Relaxed structures: IrNi7Si8

Hydrostatic pressure was applied to IrNi7Si8. The atoms and the lattice relaxed at each pressure.

IrNi7Si8 (Cm), relaxed in PW91 (SIESTA):
{"group": "Cm", "cell": {"a": 10.537, "b": 6.681, "c": 5.767, "beta": 90.06}, "sites": [["Ir", "2a", 0.3761, 0, 0.6906], ["Ni", "2a", 0.1261, 0, 0.8093], ["Ni", "2a", 0.1296, 0.5, 0.8139], ["Ni", "2a", 0.3804, 0.5, 0.6867], ["Ni", "4b", 0.1209, 0.2541, 0.1908], ["Ni", "4b", 0.3723, 0.2589, 0.3071], ["Si", "2a", 0.2131, 0, 0.4066], ["Si", "2a", 0.2147, 0.5, 0.4252], ["Si", "2a", 0.4636, 0, 0.0895], ["Si", "2a", 0.4669, 0.5, 0.0754], ["Si", "4b", 0.0372, 0.2485, 0.5767], ["Si", "4b", 0.2843, 0.2587, 0.9268]]}

IrNi7Si8 (Cm), at 2 GPa, relaxed in PBEsol (GPAW):
{"group": "Cm", "cell": {"a": 10.334, "b": 6.644, "c": 5.632, "beta": 90.11}, "sites": [["Ir", "2a", 0.1229, 0.5, 0.3108], ["Ni", "2a", 0.119, 0, 0.3146], ["Ni", "2a", 0.3698, 0, 0.1853], ["Ni", "2a", 0.3726, 0.5, 0.1889], ["Ni", "4b", 0.1286, 0.2413, 0.6911], ["Ni", "4b", 0.3801, 0.2459, 0.8109], ["Si", "2a", 0.0327, 0, 0.9213], ["Si", "2a", 0.0362, 0.5, 0.9071], ["Si", "2a", 0.2851, 0, 0.5784], ["Si", "2a", 0.2871, 0.5, 0.5976], ["Si", "4b", 0.2161, 0.2411, 0.0756], ["Si", "4b", 0.4625, 0.2523, 0.4204]]}

IrNi7Si8 (Cm), at 2 GPa, relaxed in PW91 (SIESTA):
{"group": "Cm", "cell": {"a": 10.502, "b": 6.66, "c": 5.737, "beta": 90.07}, "sites": [["Ir", "2a", 0.1237, 0.5, 0.3097], ["Ni", "2a", 0.1194, 0, 0.3143], ["Ni", "2a", 0.3704, 0, 0.1855], ["Ni", "2a", 0.3734, 0.5, 0.1897], ["Ni", "4b", 0.1279, 0.2406, 0.6921], ["Ni", "4b", 0.3794, 0.2458, 0.8101], ["Si", "2a", 0.0332, 0, 0.9245], ["Si", "2a", 0.0368, 0.5, 0.9096], ["Si", "2a", 0.2858, 0, 0.5751], ["Si", "2a", 0.2871, 0.5, 0.5943], ["Si", "4b", 0.2155, 0.2409, 0.0735], ["Si", "4b", 0.4624, 0.2518, 0.423]]}

IrNi7Si8 (Cm), at 4 GPa, relaxed in PBEsol (GPAW):
{"group": "Cm", "cell": {"a": 10.306, "b": 6.622, "c": 5.61, "beta": 90.11}, "sites": [["Ir", "2a", 0.1227, 0.5, 0.3112], ["Ni", "2a", 0.1189, 0, 0.3151], ["Ni", "2a", 0.3698, 0, 0.1849], ["Ni", "2a", 0.3723, 0.5, 0.1883], ["Ni", "4b", 0.1288, 0.241, 0.6907], ["Ni", "4b", 0.3803, 0.246, 0.8114], ["Si", "2a", 0.0328, 0, 0.9214], ["Si", "2a", 0.0365, 0.5, 0.9065], ["Si", "2a", 0.2854, 0, 0.5784], ["Si", "2a", 0.2873, 0.5, 0.5981], ["Si", "4b", 0.216, 0.2409, 0.0756], ["Si", "4b", 0.4621, 0.2526, 0.4203]]}

IrNi7Si8 (Cm), at 4 GPa, relaxed in PW91 (SIESTA):
{"group": "Cm", "cell": {"a": 10.469, "b": 6.636, "c": 5.712, "beta": 90.07}, "sites": [["Ir", "2a", 0.1235, 0.5, 0.3103], ["Ni", "2a", 0.1191, 0, 0.3146], ["Ni", "2a", 0.3704, 0, 0.1849], ["Ni", "2a", 0.3729, 0.5, 0.1893], ["Ni", "4b", 0.1281, 0.2405, 0.6917], ["Ni", "4b", 0.3797, 0.2453, 0.8107], ["Si", "2a", 0.0331, 0, 0.9243], ["Si", "2a", 0.0373, 0.5, 0.9092], ["Si", "2a", 0.2859, 0, 0.575], ["Si", "2a", 0.2873, 0.5, 0.5951], ["Si", "4b", 0.2154, 0.2407, 0.0735], ["Si", "4b", 0.4621, 0.252, 0.4228]]}

IrNi7Si8 (Cm), at 6 GPa, relaxed in PBEsol (GPAW):
{"group": "Cm", "cell": {"a": 10.278, "b": 6.604, "c": 5.589, "beta": 90.13}, "sites": [["Ir", "2a", 0.3774, 0, 0.6885], ["Ni", "2a", 0.128, 0, 0.8122], ["Ni", "2a", 0.1302, 0.5, 0.8155], ["Ni", "2a", 0.3814, 0.5, 0.6845], ["Ni", "4b", 0.1195, 0.2543, 0.1881], ["Ni", "4b", 0.3711, 0.2593, 0.3097], ["Si", "2a", 0.2125, 0, 0.4012], ["Si", "2a", 0.2143, 0.5, 0.4216], ["Si", "2a", 0.4631, 0, 0.0941], ["Si", "2a", 0.4671, 0.5, 0.0787], ["Si", "4b", 0.0382, 0.2472, 0.5798], ["Si", "4b", 0.2842, 0.2593, 0.9243]]}

IrNi7Si8 (Cm), at 6 GPa, relaxed in PW91 (SIESTA):
{"group": "Cm", "cell": {"a": 10.441, "b": 6.609, "c": 5.693, "beta": 90.08}, "sites": [["Ir", "2a", 0.1234, 0.5, 0.3108], ["Ni", "2a", 0.1188, 0, 0.3148], ["Ni", "2a", 0.3705, 0, 0.1846], ["Ni", "2a", 0.3725, 0.5, 0.189], ["Ni", "4b", 0.1283, 0.2404, 0.6914], ["Ni", "4b", 0.3799, 0.2451, 0.811], ["Si", "2a", 0.033, 0, 0.9244], ["Si", "2a", 0.0377, 0.5, 0.909], ["Si", "2a", 0.2861, 0, 0.5746], ["Si", "2a", 0.2875, 0.5, 0.5956], ["Si", "4b", 0.2153, 0.2404, 0.0734], ["Si", "4b", 0.4618, 0.2522, 0.4229]]}
